Relaxed structures: Hf3Ge3N8

In Hf3Ge3N8, every Hf atom was replaced by Zr or Sn. Each began in the structure of Hf3Ge3N8, and the atoms and the lattice relaxed within its symmetry.

Hf3Ge3N8 (R-3m), unstable to distortion according to a learned potential, relaxed in r2SCAN:
{"group": "R-3m", "cell": {"a": 6.166, "c": 14.931}, "sites": [["Ge", "3a", 0, 0, 0], ["Ge", "6c", 0, 0, 0.3717], ["Hf", "9d", 0, 0.5, 0.5], ["N", "6c", 0, 0, 0.2468], ["N", "18h", 0.0097, 0.5049, 0.7477]]}

Hf3Ge3N8 (R-3m), unstable to distortion according to a learned potential, relaxed in PBE:
{"group": "R-3m", "cell": {"a": 6.222, "c": 15.06}, "sites": [["Ge", "3a", 0, 0, 0], ["Ge", "6c", 0, 0, 0.3719], ["Hf", "9d", 0, 0.5, 0.5], ["N", "6c", 0, 0, 0.2465], ["N", "18h", 0.01, 0.505, 0.7483]]}

Zr3Ge3N8 (R-3m), unstable to distortion according to a learned potential, relaxed in r2SCAN (doubtful):
{"group": "R-3m", "cell": {"a": 6.212, "c": 15.0}, "sites": [["Ge", "3a", 0, 0, 0], ["Ge", "6c", 0, 0, 0.3715], ["N", "6c", 0, 0, 0.2472], ["N", "18h", 0.0081, 0.5041, 0.7472], ["Zr", "9d", 0, 0.5, 0.5]]}

Zr3Ge3N8 (R-3m), unstable to distortion according to a learned potential, relaxed in PBE:
{"group": "R-3m", "cell": {"a": 6.259, "c": 15.11}, "sites": [["Ge", "3a", 0, 0, 0], ["Ge", "6c", 0, 0, 0.3716], ["N", "6c", 0, 0, 0.2468], ["N", "18h", 0.0085, 0.5043, 0.748], ["Zr", "9d", 0, 0.5, 0.5]]}
